Crystal record: Ru4S3OCl4 (P3m1)

This crystal was built from IrSCl (Cm) by replacing 25% of the S by O in an ordered pattern, then replacing Ir by Ru.

Method
Our DFT code relaxed the cell in rVV10, with our DFT code's soft PAW datasets, plane waves to 420 eV, Gaussian smearing of 0.1 eV. That geometry also served for LDA (VASP). A copy was also relaxed with r2SCAN+rVV10 (our DFT code).

Computing times, on virtual CPUs of a shared AMD EPYC server
Method | k-points | One run
rVV10 (our DFT code) | 6×5×5 | 1.7 min on 1 CPU
LDA (VASP) | 6×5×5 | not given
r2SCAN+rVV10 (our DFT code) | 6×5×5 | 44 s on 2 CPUs
HSE06 (VASP) | 3×3×3 | not given
One run is the wall time to compute the 12-atom cell from scratch, at fixed geometry with those k-points, plus any analysis of its bands, orbitals and charges, which differs between methods.

The formation energy's elemental references include the S8 molecule. The spins were started parallel, and another order may lie lower. The geometry comes from the rVV10 functional, which tends to make lattice constants too large, by up to about 3%.

Structure
The crystal is trigonal (P3m1). Its primitive cell in fractional coordinates:
a, b, c = 5.438, 6.88, 6.88 Å; α, β, γ = 120°, 90°, 90°
O 0.1554 0.832 0.664
S 0.2142 0.8299 0.163
S 0.2142 0.3331 0.6661
S 0.2142 0.3331 0.163
Cl 0.704 0.6677 0.3355
Cl 0.704 0.6677 0.8283
Cl 0.7556 0.1654 0.3307
Cl 0.704 0.1606 0.8283
Ru 0.0187 0.9909 0.9818
Ru 0.0187 0.9909 0.5051
Ru 0.0167 0.4987 0.9974
Ru 0.0187 0.5142 0.5051

Properties
Property | Method and value
Formation energy (eV/atom) | rVV10 gives −0.562
Spin moment per atom (μB) | rVV10 gives 0.08, r2SCAN+rVV10 gives 0.20, LDA gives 0.00
Volume per atom (Å³) | rVV10 gives 18.58
Bulk modulus (GPa) | rVV10 gives 47

It has no band gap in rVV10, and the states at the Fermi level are mainly Ru d. The hybrid HSE06 in our DFT code has no result, as its electronic state failed the program's own checks.

Stability
At 0 K, rVV10 finds no imaginary vibration at the zone centre.